Relaxed structures: Sn2Te3

In Sn2Te3, a fraction x of the Te atoms was replaced by S. Every composition used one cell of 10 atoms with 6 of these sites, and the atoms and the lattice relaxed.

Sn2Te3 (C2/m), relaxed in rVV10 (our DFT code):
{"group": "C2/m", "cell": {"a": 7.527, "b": 4.358, "c": 10.191, "beta": 90.04}, "sites": [["Sn", "4i", 0.1664, 0.5, 0.1974], ["Te", "2a", 0, 0, 0], ["Te", "4i", 0.1667, 0.5, 0.6351]]}

Sn2Te3 (C2/m), relaxed in rev-vdW-DF2 (VASP):
{"group": "C2/m", "cell": {"a": 7.389, "b": 4.275, "c": 10.095, "beta": 90.08}, "sites": [["Sn", "4i", 0.166, 0.5, 0.1958], ["Te", "2a", 0, 0, 0], ["Te", "4i", 0.167, 0.5, 0.6356]]}

Sn2Te3 (C2/m), relaxed in LDA (CP2K):
{"group": "C2/m", "cell": {"a": 7.277, "b": 4.208, "c": 9.958, "beta": 90.07}, "sites": [["Sn", "4i", 0.1663, 0.5, 0.1941], ["Te", "2a", 0, 0, 0], ["Te", "4i", 0.1669, 0.5, 0.6394]]}

Sn4Te5S (C2/m), relaxed in rVV10 (our DFT code):
{"group": "C2/m", "cell": {"a": 21.255, "b": 4.258, "c": 7.452, "beta": 109.37}, "sites": [["S", "2a", 0, 0, 0], ["Sn", "4i", 0.0878, 0.5, 0.9349], ["Sn", "4i", 0.099, 0, 0.4331], ["Te", "2d", 0, 0.5, 0.5], ["Te", "4i", 0.1761, 0, 0.8501], ["Te", "4i", 0.1827, 0.5, 0.3397]]}

Sn4Te5S (C2/m), relaxed in r2SCAN+rVV10 (our DFT code):
{"group": "C2/m", "cell": {"a": 21.186, "b": 4.139, "c": 7.302, "beta": 108.3}, "sites": [["S", "2a", 0, 0, 0], ["Sn", "4i", 0.0839, 0.5, 0.9341], ["Sn", "4i", 0.098, 0, 0.4406], ["Te", "2d", 0, 0.5, 0.5], ["Te", "4i", 0.1715, 0, 0.8494], ["Te", "4i", 0.1767, 0.5, 0.3335]]}

Sn2TeS2 (C2/m), relaxed in optPBE-vdW (VASP):
{"group": "C2/m", "cell": {"a": 20.274, "b": 4.079, "c": 6.976, "beta": 107.7}, "sites": [["S", "4i", 0.0918, 0.5, 0.2775], ["S", "4i", 0.2494, 0, 0.2489], ["Sn", "4i", 0.1598, 0.5, 0.0117], ["Sn", "4i", 0.1608, 0, 0.4994], ["Te", "4i", 0.0678, 0, 0.7601]]}

Sn2TeS2 (C2/m), relaxed in rev-vdW-DF2 (VASP):
{"group": "C2/m", "cell": {"a": 19.779, "b": 4.032, "c": 6.877, "beta": 107.69}, "sites": [["S", "4i", 0.0893, 0, 0.7771], ["S", "4i", 0.2498, 0.5, 0.7496], ["Sn", "4i", 0.1597, 0, 0.5114], ["Sn", "4i", 0.16, 0.5, 0.0003], ["Te", "4i", 0.0651, 0.5, 0.2599]]}

Sn2TeS2 (C2/m), relaxed in r2SCAN+rVV10 (our DFT code):
{"group": "C2/m", "cell": {"a": 19.858, "b": 4.015, "c": 6.847, "beta": 107.2}, "sites": [["S", "4i", 0.094, 0, 0.7828], ["S", "4i", 0.2498, 0.5, 0.7493], ["Sn", "4i", 0.1616, 0, 0.5133], ["Sn", "4i", 0.1623, 0.5, 0.002], ["Te", "4i", 0.0699, 0.5, 0.2651]]}

Sn2TeS2 (C2/m), relaxed in LDA (CP2K):
{"group": "C2/m", "cell": {"a": 19.339, "b": 3.967, "c": 6.758, "beta": 107.06}, "sites": [["S", "4i", 0.0894, 0.5, 0.2831], ["S", "4i", 0.25, 0, 0.2491], ["Sn", "4i", 0.1595, 0.5, 0.014], ["Sn", "4i", 0.1604, 0, 0.5042], ["Te", "4i", 0.0655, 0, 0.7662]]}

Sn4TeS5 (Cm), relaxed in r2SCAN+rVV10 (our DFT code):
{"group": "Cm", "cell": {"a": 19.835, "b": 3.937, "c": 6.768, "beta": 109.94}, "sites": [["S", "2a", 0.0006, 0.5, 0.5003], ["S", "2a", 0.0008, 0, 0.0013], ["S", "2a", 0.1587, 0, 0.4932], ["S", "2a", 0.3347, 0.5, 0.5015], ["S", "2a", 0.3349, 0, 0.0012], ["Sn", "2a", 0.0878, 0.5, 0.2602], ["Sn", "2a", 0.088, 0, 0.7497], ["Sn", "2a", 0.4062, 0, 0.7392], ["Sn", "2a", 0.4066, 0.5, 0.2385], ["Te", "2a", 0.1817, 0.5, 0.0147]]}

Sn2S3 (C2/m), relaxed in rVV10 (our DFT code):
{"group": "C2/m", "cell": {"a": 6.819, "b": 3.949, "c": 9.001, "beta": 90.02}, "sites": [["S", "2a", 0, 0, 0], ["S", "4i", 0.1667, 0.5, 0.3485], ["Sn", "4i", 0.1671, 0.5, 0.8044]]}

Sn2S3 (C2/m), relaxed in optPBE-vdW (VASP):
{"group": "C2/m", "cell": {"a": 6.789, "b": 3.931, "c": 9.179, "beta": 90.02}, "sites": [["S", "2a", 0, 0, 0], ["S", "4i", 0.1666, 0.5, 0.3406], ["Sn", "4i", 0.1671, 0.5, 0.8094]]}

Sn2S3 (C2/m), relaxed in r2SCAN+rVV10 (our DFT code):
{"group": "C2/m", "cell": {"a": 6.669, "b": 3.861, "c": 8.995, "beta": 90.02}, "sites": [["S", "2a", 0, 0, 0], ["S", "4i", 0.1666, 0.5, 0.3395], ["Sn", "4i", 0.167, 0.5, 0.8109]]}

Sn2S3 (C2/m), relaxed in LDA (CP2K):
{"group": "C2/m", "cell": {"a": 6.592, "b": 3.814, "c": 8.719, "beta": 90.06}, "sites": [["S", "2a", 0, 0, 0], ["S", "4i", 0.1667, 0.5, 0.65], ["Sn", "4i", 0.1667, 0.5, 0.1938]]}
